Relaxed structures: LiSc2NbN4

In LiSc2NbN4, one N atom in 16 (next to 1 Li, 1 Nb and 4 Sc) was replaced by C, O or P. All runs used one cell of 32 atoms, in which the atoms and the lattice relaxed.

LiSc2NbN4 (Fmm2), relaxed in r2SCAN:
{"group": "Fmm2", "cell": {"a": 6.216, "b": 9.043, "c": 6.221}, "sites": [["Li", "4a", 0, 0, 0.0006], ["N", "8c", 0, 0.2284, 0.4981], ["N", "8d", 0.241, 0, 0.7375], ["Nb", "4a", 0, 0, 0.533], ["Sc", "8b", 0.25, 0.25, 0.2517]]}

C substituting for N (next to 1 Li, 1 Nb and 4 Sc) in LiSc2NbN4 (Fmm2), 1 in 16, relaxed in r2SCAN:
32
Lattice="6.2282 0 0 3.1141 4.5348 -6.225 -3.1141 4.534 6.2245" pbc="T T T"
N 4.604 4.536 -4.609
N 7.852 4.536 -4.609
Nb 3.114 4.529 -3.324
N 3.114 2.478 -3.1
Li 6.228 4.507 -3.112
N 3.114 6.6 -3.102
Sc 1.556 6.787 -1.574
Sc 4.672 6.787 -1.574
Sc 1.574 2.286 -1.546
Sc 4.654 2.286 -1.546
N 1.505 4.535 -1.469
N 4.723 4.535 -1.469
Nb 6.228 4.529 -0.17
Li 6.228 0.022 -0.013
N 3.114 2.058 0.02
N 0 2.462 0.017
Li 3.114 4.56 0.015
N 6.228 6.599 -0.007
N 3.114 6.994 -0.004
Sc 1.544 6.792 1.528
Sc 4.684 6.792 1.528
Sc 1.561 2.281 1.554
Sc 4.667 2.281 1.554
N 1.599 4.527 1.622
N 4.629 4.527 1.622
Nb 3.114 4.581 2.955
N 3.114 2.44 3.116
Li 0 4.542 3.105
C 3.114 6.612 3.113
N -1.5 4.522 4.738
N 1.5 4.522 4.738
Nb 0 4.523 6.016

C substituting for N (next to 1 Li, 1 Nb and 4 Sc) in LiSc2NbN4 (Fmm2), 1 in 16, relaxed in PBEsol:
32
Lattice="6.1768 0 0 3.0884 4.4992 -6.1682 -3.0884 4.5001 6.1688" pbc="T T T"
N 4.579 4.5 -4.577
N 7.775 4.5 -4.577
Nb 3.088 4.493 -3.263
N 3.088 2.445 -3.077
Li 6.177 4.471 -3.076
N 3.088 6.561 -3.079
Sc 1.543 6.734 -1.559
Sc 4.634 6.734 -1.559
Sc 1.561 2.269 -1.531
Sc 4.616 2.269 -1.531
N 1.507 4.5 -1.467
N 4.67 4.5 -1.467
Nb 6.177 4.494 -0.132
Li 6.177 0.022 -0.007
N 3.088 2.054 0.016
N 0 2.428 0.011
Li 3.088 4.525 0.019
N 6.177 6.562 -0.011
N 3.088 6.928 -0.006
Sc 1.548 2.26 1.54
Sc 4.629 2.26 1.54
Sc 1.531 6.743 1.514
Sc 4.646 6.743 1.514
N 1.571 4.492 1.593
N 4.606 4.492 1.593
Nb 3.088 4.542 2.956
N 3.088 2.413 3.083
Li 0 4.51 3.084
C 3.088 6.574 3.083
N -1.501 4.488 4.683
N 1.501 4.488 4.683
Nb 0 4.49 5.986

C substituting for N (next to 1 Li, 1 Nb and 4 Sc) in LiSc2NbN4 (Fmm2), 1 in 16, relaxed in r2SCAN+D3(BJ):
32
Lattice="6.1976 0 0 3.0988 4.5129 -6.1928 -3.0988 4.5125 6.1925" pbc="T T T"
N 4.588 4.513 -4.589
N 7.807 4.513 -4.589
Nb 3.099 4.507 -3.294
N 3.099 2.459 -3.086
Li 6.198 4.485 -3.094
N 3.099 6.574 -3.088
Sc 1.548 6.754 -1.567
Sc 4.65 6.754 -1.567
Sc 1.567 2.274 -1.538
Sc 4.631 2.274 -1.538
N 1.505 4.513 -1.466
N 4.693 4.513 -1.466
Nb 6.198 4.507 -0.154
Li 6.198 0.023 -0.012
N 3.099 2.054 0.019
N 0 2.442 0.015
Li 3.099 4.539 0.015
N 6.198 6.574 -0.009
N 3.099 6.955 -0.005
Sc 1.553 2.269 1.546
Sc 4.644 2.269 1.546
Sc 1.536 6.761 1.519
Sc 4.661 6.761 1.519
N 1.584 4.506 1.608
N 4.614 4.506 1.608
Nb 3.099 4.56 2.952
N 3.099 2.423 3.098
Li 0 4.522 3.09
C 3.099 6.585 3.096
N -1.499 4.501 4.71
N 1.499 4.501 4.71
Nb 0 4.501 5.996

C substituting for N (next to 1 Li, 1 Nb and 4 Sc) in LiSc2NbN4 (Fmm2), 1 in 16, relaxed in HSE06:
32
Lattice="6.2081 0 0 3.104 4.5229 -6.2074 -3.104 4.5256 6.2094" pbc="T T T"
N 4.584 4.523 -4.596
N 7.832 4.523 -4.596
Nb 3.104 4.516 -3.326
N 3.104 2.481 -3.089
Li 6.208 4.494 -3.098
N 3.104 6.573 -3.091
Sc 1.551 6.769 -1.569
Sc 4.658 6.769 -1.569
Sc 1.569 2.282 -1.54
Sc 4.639 2.282 -1.54
N 1.496 4.524 -1.459
N 4.712 4.524 -1.459
Nb 6.208 4.519 -0.175
Li 6.208 0.025 -0.012
N 3.104 2.042 0.021
N 0 2.465 0.02
Li 3.104 4.553 0.022
N 6.208 6.573 -0.007
N 3.104 6.989 -0.003
Sc 1.539 6.776 1.525
Sc 4.669 6.776 1.525
Sc 1.557 2.278 1.552
Sc 4.651 2.278 1.552
N 1.598 4.517 1.623
N 4.61 4.517 1.623
Nb 3.104 4.577 2.944
N 3.104 2.444 3.108
Li 0 4.535 3.102
C 3.104 6.593 3.104
N -1.492 4.513 4.726
N 1.492 4.513 4.726
Nb 0 4.513 5.989

O substituting for N (next to 1 Li, 1 Nb and 4 Sc) in LiSc2NbN4 (Fmm2), 1 in 16, relaxed in r2SCAN:
32
Lattice="6.195 0 0 3.0975 4.5161 -6.2038 -3.0975 4.5185 6.2056" pbc="T T T"
N 4.604 4.508 -4.585
N 7.786 4.508 -4.585
Nb 3.097 4.515 -3.291
N 3.097 2.434 -3.086
Li 6.195 4.622 -3.115
N 3.097 6.579 -3.087
Sc 1.566 2.258 -1.552
Sc 4.629 2.258 -1.552
Sc 1.562 6.77 -1.555
Sc 4.633 6.77 -1.555
N 1.493 4.512 -1.495
N 4.702 4.512 -1.495
Nb 6.195 4.515 -0.206
N 3.098 2.077 0
N 0 2.449 0.008
Li 3.097 4.516 0.012
N 0 6.586 0.029
N 3.097 6.96 0.024
Sc 1.538 2.252 1.528
Sc 4.657 2.252 1.528
Sc 1.535 6.773 1.528
Sc 4.66 6.773 1.528
N 1.613 4.524 1.64
N 4.582 4.524 1.64
Nb 3.097 4.437 2.93
N 3.097 2.45 3.111
Li 0 4.525 3.103
O 3.097 6.616 3.125
N -1.508 4.527 4.718
N 1.508 4.527 4.718
Nb 0 4.515 6.025
Li 3.097 4.511 6.196

O substituting for N (next to 1 Li, 1 Nb and 4 Sc) in LiSc2NbN4 (Fmm2), 1 in 16, relaxed in PBEsol:
32
Lattice="6.1458 0 0 3.0729 4.4813 -6.1488 -3.0729 4.4825 6.1497" pbc="T T T"
N 4.58 4.474 -4.558
N 7.712 4.474 -4.558
Nb 3.073 4.481 -3.231
N 3.073 2.404 -3.064
Li 6.146 4.591 -3.08
N 3.073 6.54 -3.064
Sc 1.551 2.238 -1.541
Sc 4.594 2.238 -1.541
N 1.491 4.477 -1.496
N 4.654 4.477 -1.496
Sc 1.549 6.719 -1.541
Sc 4.597 6.719 -1.541
Nb 6.146 4.48 -0.177
N 3.073 2.072 -0.004
N 0 2.419 0.004
Li 3.073 4.477 0.015
N 0 6.546 0.024
N 3.073 6.895 0.017
Li 6.146 8.956 -0.001
Sc 1.526 2.236 1.515
Sc 4.62 2.236 1.515
Sc 1.524 6.719 1.516
Sc 4.621 6.719 1.516
N 1.589 4.488 1.609
N 4.557 4.488 1.609
Nb 3.073 4.404 2.93
N 3.073 2.419 3.081
Li 0 4.485 3.082
O 3.073 6.575 3.09
N -1.508 4.49 4.662
N 1.508 4.49 4.662
Nb 0 4.48 6.006

O substituting for N (next to 1 Li, 1 Nb and 4 Sc) in LiSc2NbN4 (Fmm2), 1 in 16, relaxed in r2SCAN+D3(BJ):
32
Lattice="6.1645 0 0 3.0823 4.4942 -6.1711 -3.0823 4.4962 6.1726" pbc="T T T"
N 4.588 4.486 -4.566
N 7.741 4.486 -4.566
Nb 3.082 4.494 -3.26
N 3.082 2.415 -3.072
Li 6.165 4.597 -3.097
N 3.082 6.554 -3.073
Sc 1.557 2.246 -1.545
Sc 4.607 2.246 -1.545
N 1.491 4.49 -1.492
N 4.674 4.49 -1.492
Sc 1.554 6.738 -1.547
Sc 4.61 6.738 -1.547
Nb 6.165 4.493 -0.192
N 3.082 2.074 -0.001
N 0 2.431 0.006
Li 3.082 4.493 0.012
N 0 6.561 0.026
N 3.082 6.919 0.022
Li 6.165 8.983 -0.007
Sc 1.53 2.242 1.52
Sc 4.634 2.242 1.52
Sc 1.529 6.739 1.521
Sc 4.636 6.739 1.521
N 1.599 4.502 1.625
N 4.566 4.502 1.625
Nb 3.082 4.416 2.927
N 3.082 2.431 3.094
Li 0 4.501 3.087
O 3.082 6.592 3.105
N -1.506 4.504 4.688
N 1.506 4.504 4.688
Nb 0 4.493 6.009

O substituting for N (next to 1 Li, 1 Nb and 4 Sc) in LiSc2NbN4 (Fmm2), 1 in 16, relaxed in HSE06:
32
Lattice="6.1735 0 0 3.0868 4.5052 -6.1854 -3.0868 4.5077 6.1872" pbc="T T T"
N 4.583 4.497 -4.572
N 7.764 4.497 -4.572
Nb 3.087 4.504 -3.288
N 3.087 2.436 -3.074
Li 6.174 4.622 -3.104
N 3.087 6.554 -3.077
Sc 1.561 2.252 -1.548
Sc 4.612 2.252 -1.548
N 1.483 4.501 -1.49
N 4.691 4.501 -1.49
Sc 1.557 6.756 -1.549
Sc 4.617 6.756 -1.549
Nb 6.174 4.504 -0.216
N 3.087 2.063 0.002
N 0 2.452 0.008
Li 3.087 4.507 0.016
N 0 6.562 0.029
N 3.087 6.951 0.028
Li 6.174 9.005 -0.006
Sc 1.532 2.247 1.524
Sc 4.641 2.247 1.524
Sc 1.529 6.757 1.522
Sc 4.644 6.757 1.522
N 1.612 4.513 1.638
N 4.562 4.513 1.638
Nb 3.087 4.427 2.914
N 3.087 2.45 3.102
Li 0 4.513 3.098
O 3.087 6.588 3.119
N -1.498 4.515 4.705
N 1.498 4.515 4.705
Nb 0 4.504 6.002

P substituting for N (next to 1 Li, 1 Nb and 4 Sc) in LiSc2NbN4 (Fmm2), 1 in 16, relaxed in r2SCAN:
32
Lattice="6.3631 0 0 3.1815 4.5053 -6.3716 -3.1815 4.5346 6.3928" pbc="T T T"
N 4.664 4.504 -4.711
N 8.062 4.504 -4.711
Nb 3.182 4.48 -3.447
P 6.363 2.313 -3.165
N 3.182 2.438 -3.152
Li 6.363 4.704 -3.19
N 3.182 6.546 -3.161
Sc 1.606 6.759 -1.617
Sc 4.757 6.759 -1.617
Sc 1.697 2.271 -1.477
Sc 4.666 2.271 -1.477
N 1.526 4.521 -1.454
N 4.837 4.521 -1.454
Nb 6.363 4.495 -0.245
Li 6.363 0.045 -0.034
Li 3.182 4.618 0.024
N 6.363 6.574 -0.026
N 3.182 6.928 -0.003
N 3.182 2.024 0.081
N 0 2.45 0.071
Sc 1.507 6.761 1.484
Sc 4.856 6.761 1.484
Sc 1.571 2.232 1.599
Sc 4.792 2.232 1.599
N 1.675 4.499 1.688
N 4.688 4.499 1.688
Nb 3.182 4.444 2.921
N 3.182 2.408 3.208
Li 0 4.569 3.228
N -1.491 4.498 4.908
N 1.491 4.498 4.908
Nb 0 4.476 6.157

P substituting for N (next to 1 Li, 1 Nb and 4 Sc) in LiSc2NbN4 (Fmm2), 1 in 16, relaxed in PBEsol:
32
Lattice="6.3023 0 0 3.1512 4.4744 -6.3045 -3.1512 4.4986 6.322" pbc="T T T"
N 4.637 4.468 -4.667
N 7.968 4.468 -4.667
Nb 3.151 4.446 -3.387
P 6.302 2.33 -3.141
N 3.151 2.404 -3.126
Li 6.302 4.694 -3.15
N 3.151 6.511 -3.136
Sc 1.591 6.712 -1.602
Sc 4.711 6.712 -1.602
Sc 1.679 2.24 -1.463
Sc 4.624 2.24 -1.463
N 1.525 4.484 -1.459
N 4.778 4.484 -1.459
Nb 6.302 4.459 -0.231
Li 6.302 0.045 -0.025
Li 3.151 4.57 0.029
N 6.302 6.532 -0.043
N 3.151 6.866 -0.009
N 3.151 2.02 0.08
N 0 2.417 0.059
Sc 1.487 6.7 1.464
Sc 4.815 6.7 1.464
Sc 1.558 2.221 1.585
Sc 4.744 2.221 1.585
N 1.646 4.468 1.663
N 4.657 4.468 1.663
Nb 3.151 4.423 2.922
N 3.151 2.387 3.167
Li 0 4.532 3.193
N -1.492 4.466 4.846
N 1.492 4.466 4.846
Nb 0 4.44 6.119

P substituting for N (next to 1 Li, 1 Nb and 4 Sc) in LiSc2NbN4 (Fmm2), 1 in 16, relaxed in r2SCAN+D3(BJ):
32
Lattice="6.3261 0 0 3.163 4.4871 -6.3322 -3.163 4.513 6.3509" pbc="T T T"
N 4.645 4.485 -4.684
N 8.007 4.485 -4.684
Nb 3.163 4.46 -3.414
Li 6.326 4.691 -3.173
P 6.326 2.317 -3.149
N 3.163 2.419 -3.137
N 3.163 6.525 -3.145
Sc 1.596 6.73 -1.608
Sc 4.73 6.73 -1.608
Sc 1.686 2.254 -1.468
Sc 4.64 2.254 -1.468
N 1.526 4.5 -1.453
N 4.8 4.5 -1.453
Nb 6.326 4.474 -0.24
Li 6.326 0.045 -0.032
Li 3.163 4.591 0.023
N 6.326 6.549 -0.035
N 3.163 6.893 -0.006
N 3.163 2.021 0.082
N 0 2.432 0.065
Sc 1.495 6.726 1.473
Sc 4.831 6.726 1.473
Sc 1.563 2.225 1.59
Sc 4.763 2.225 1.59
N 1.657 4.48 1.675
N 4.669 4.48 1.675
Nb 3.163 4.43 2.917
N 3.163 2.394 3.185
Li 0 4.547 3.204
N -1.491 4.479 4.874
N 1.491 4.479 4.874
Nb 0 4.454 6.132

P substituting for N (next to 1 Li, 1 Nb and 4 Sc) in LiSc2NbN4 (Fmm2), 1 in 16, relaxed in HSE06:
32
Lattice="6.3457 0 0 3.1728 4.4922 -6.357 -3.1728 4.5228 6.3791" pbc="T T T"
N 4.646 4.491 -4.699
N 8.046 4.491 -4.699
Nb 3.173 4.465 -3.447
P 6.346 2.308 -3.159
Li 6.346 4.688 -3.175
N 3.173 6.519 -3.154
N 3.173 2.438 -3.144
Sc 1.602 6.738 -1.613
Sc 4.744 6.738 -1.613
Sc 1.693 2.264 -1.473
Sc 4.653 2.264 -1.473
N 1.516 4.508 -1.449
N 4.83 4.508 -1.449
Nb 6.346 4.482 -0.251
Li 6.346 0.047 -0.029
Li 3.173 4.608 0.029
N 6.346 6.547 -0.024
N 3.173 6.915 -0.004
N 3.173 2.01 0.079
N 0 2.451 0.072
Sc 1.503 6.742 1.481
Sc 4.843 6.742 1.481
Sc 1.567 2.224 1.596
Sc 4.779 2.224 1.596
N 1.677 4.487 1.686
N 4.669 4.487 1.686
Nb 3.173 4.432 2.906
N 3.173 2.409 3.2
Li 0 4.561 3.229
N -1.481 4.486 4.9
N 1.481 4.486 4.9
Nb 0 4.463 6.136
